Cubic ScAgCuAl from first principles

The starting structure is a calculated one from the Open Quantum Materials Database.

Our DFT code relaxed the cell in r2SCAN, with our DFT code's soft PAW datasets, plane waves to 500 eV, Gaussian smearing of 0.1 eV. A copy was also relaxed with the hybrid HSE06 (our DFT code) and PBEsol (our DFT code).

Computing times, on virtual CPUs of a shared AMD EPYC server
Method | k-points | One run
r2SCAN (our DFT code) | 11×11×11 | 38 s on 1 CPU
r2SCAN (VASP) | 11×11×11 | not given
PBEsol (our DFT code) | 11×11×11 | 16 s on 1 CPU
rMS-RPBEl (VASP) | 11×11×11 | not given
LAK (VASP) | 11×11×11 | not given
HSEsol (our DFT code) | 9×9×9 | 44 s on 4 CPUs
HSE06 (our DFT code) | 9×9×9 | 57 s on 4 CPUs
RPA@r2SCAN (VASP) | n/a | not given
One run is the wall time to compute the 4-atom cell from scratch, at fixed geometry with those k-points, plus any analysis of its bands, orbitals and charges, which differs between methods. The RPA's time for a cell covers about twenty starts of its program, on the primitive cell and several k-meshes, which count as one run.

The plasma energy is the unscreened one, from the bands' slopes on the Fermi surface, which was sampled on a fine grid of its own, and not on the k-mesh. It is not the plasmon's energy, which is shifted by transitions between bands. Among metals that have been measured, Drude fits to optical data mostly come within 10% of such values for simple and noble metals. They are up to about 40% lower for transition metals and their compounds, and lower still for strongly correlated ones. The product ρλ of resistivity and mean free path follows from the Fermi surface alone, which was sampled on a fine grid of its own, and not on the k-mesh. It assumes one mean free path λ for all electrons, and gives neither ρ nor λ by itself. The smaller it is, the less resistivity a thin film's or wire's surfaces add. As a guide to real films it is rough: among metals that have been measured, fits to resistivity against thickness match it for some, and are larger for most, at times tenfold. HSE06 tends to make a metal's bands too wide and its moments too large, so a GGA is often nearer to measurement.

The crystal is cubic, F-43m (No. 216), with a = 6.375 Å. Its sites are Al 4b (0, 0, 1/2); Sc 4a (0, 0, 0); Cu 4c (1/4, 1/4, 1/4); Ag 4d (1/4, 1/4, 3/4).

Method | Formation energy (eV/atom) | Volume per atom (Å³) | Drude plasma energy (mean over directions), in eV | Resistivity times mean free path, ρλ (mean over directions), in 10⁻¹⁶ Ω m²
r2SCAN | −0.356 | 16.19 | 5.01 | 13.3
HSE06 | −0.366 | 16.48 | n/a | n/a
PBEsol | −0.369 | 15.89 | 4.98 | 12.8

It has no band gap in r2SCAN. It has none in HSEsol or HSE06 either.

At 0 K, PBEsol finds no imaginary vibration in a supercell of 256 atoms. The RPA's numerical error is about 5 meV per atom in a crystal with a clear gap and 15 in one without, or at times three times that, so it doesn't resolve smaller differences. In RPA@r2SCAN (VASP), at the r2SCAN geometry, this crystal's formation energy from the elements is −0.327 eV/atom.